Relaxed structures: VMnFeGa

The Mn and Fe atoms of VMnFeGa were arranged in different patterns on the sites that they share. All patterns used one cell of 16 atoms with 8 of these sites, and the atoms and the lattice relaxed.

VMnFeGa (P42/mmc), spin-polarized, relaxed in PBEsol:
{"group": "P4_2/mmc", "cell": {"a": 4.028, "c": 5.662}, "sites": [["Fe", "2e", 0, 0, 0.25], ["Ga", "2d", 0, 0.5, 0.5], ["Mn", "2f", 0.5, 0.5, 0.25], ["V", "2c", 0, 0.5, 0]]}
